Tl2MnCrF7 (Imma)

The starting structure is that of Na2MgCrF7 (Imma), with Mg replaced by Mn, and Na replaced by Tl.

VASP relaxed the atoms and the lattice in PBE+U, with PBE PAW potentials (F, Cr_pv, Mn_pv, Tl_d), a 520 eV cutoff, Gaussian smearing of 0.05 eV, U = 3.7 eV on Cr d, U = 3.9 eV on Mn d and 4×4×4 k-points along the computed cell's own vectors. r2SCAN was run once at that geometry, with no U, from the same starting spins. Its potential for Cr has the 3p shell in the core. The spins are collinear and spin–orbit coupling is left out, so no moment has an orbital part. An atom's moment is the part within a sphere round it, so the atoms' moments needn't add up to the cell's. In a test, such moments on V to Ni lay typically 0.2 to 0.4 μB from measured ordered moments. In a test, a search of spin orders like the one below ended with antiparallel spins for three in four known antiferromagnets, and with parallel ones for seven in eight ferromagnets.

Computing times, on virtual CPUs of a shared server
Method | k-points | Work | Runs | Total CPU time
PBE+U (VASP) | 4×4×4 | 1 cell of 22 atoms, relaxed | 4 | 4.3 h
r2SCAN (VASP) | 4×4×4 | 1 cell of 22 atoms, fixed geometry | 1 | 2.6 h
A total includes any relaxation, mostly from another method's geometry, and further runs for band edges, spin states, other properties or references, whose cells and meshes can differ.

The PBE+U formation energy is against the pure elements, each relaxed by the same method but with no U on Cr or Mn. It includes the fitted corrections of Wang et al. (2021) that the Materials Project uses: −0.462 eV for each F, −1.999 eV for each Cr and −1.668 eV for each Mn. In a test on known compounds, such values lay typically 0.05 eV per atom from measured enthalpies, and over 0.18 in one case of ten. It doesn't show whether the crystal is stable against other compounds.

The crystal is orthorhombic, Imma (No. 74), with a = 7.914 Å, b = 10.996 Å, c = 8.461 Å. These and the sites are of the conventional cell, and the computed one has 22 atoms.

Element | Site | Position | Spin moment in PBE+U (μB) | Spin moment in r2SCAN (μB)
F | 8h | 0, 0.0842, 0.7013 | 0.00 | 0.01
F | 16j | 0.3225, 0.1120, 0.0764 | 0.01 | 0.02
F | 4e | 0, 1/4, 0.1523 | 0.03 | 0.05
Cr | 4b | 0, 0, 1/2 | 2.95 | 2.93
Mn | 4c | 1/4, 1/4, 1/4 | 4.68 | 4.62
Tl | 4a | 0, 0, 0 | 0.00 | 0.00
Tl | 4d | 1/4, 1/4, 3/4 | 0.00 | 0.00

Net spin moment of the 22-atom cell: PBE+U gives 16.00 μB, r2SCAN gives 16.00 μB
Formation energy: PBE+U gives −2.703 eV/atom
Volume: PBE+U gives 16.73 Å³ per atom

In PBE+U the state given has parallel spins, and a gap at the computed k-points. Its spins started with sizes of 4 μB on Cr and 5 μB on Mn. The crystal was first relaxed from a start with parallel spins, and two other patterns of signs were then tried at that geometry. The first state is the one given. The nearest other had antiparallel spins that don't cancel, with a net moment of 10.00 μB for this cell, and lay 6 meV per atom of Cr or Mn above it. So small a difference leaves the true order open. The relaxation kept the symmetry of the atoms and their starting spins. Any distortions of under 0.02 Å were then averaged out.